MgPd2Si2 (Cmcm)

This crystal was derived from MgNi2Si2 (Cmcm) by replacing Ni by Pd.

Method
r2SCAN: meta-GGA DFT (VASP), gave the structure
PBEsol: plane-wave DFT (VASP), relaxed for itself
MACE-MPA-0: machine-learned potential, relaxed for itself

Computing times, on virtual CPUs of a shared AMD EPYC server
Method | k-points | One run
r2SCAN (VASP) | 9×9×4 | 7.2 min on 2 CPUs
PBEsol (VASP) | 9×9×4 | 2.5 min on 1 CPU
r2SCAN-L (VASP) | 9×9×4 | 21 min on 2 CPUs
MACE-MPA-0 | n/a | under 1 s on 1 CPU
One run is the wall time to compute the 10-atom cell from scratch, at fixed geometry with those k-points, plus any analysis of its bands, orbitals and charges, which differs between methods.

The density of states is a broadened average over interpolated bands, and can be 20% or more from the value at the Fermi level itself.

Structure
The crystal is orthorhombic, Cmcm (No. 63), with a = 6.923 Å, b = 5.504 Å, c = 8.563 Å. Its sites are Mg 4c (0, 0.210, 1/4); Si 8f (0, 0.685, 0.109); Pd 8e (0.206, 0, 0).

Stability
At 0 K, MACE-MPA-0 finds it unstable against strain.

Properties
Formation energy (eV/atom): r2SCAN gives −0.521, PBEsol gives −0.584, MACE-MPA-0 gives −0.546
Volume per atom (Å³): r2SCAN gives 16.32, PBEsol gives 16.15, MACE-MPA-0 gives 16.56
Density of states within 0.4 eV of E_F (states/eV per atom): r2SCAN gives 0.28, PBEsol gives 0.30

It has no band gap in r2SCAN, and the states at the Fermi level are mainly Pd d and Si p.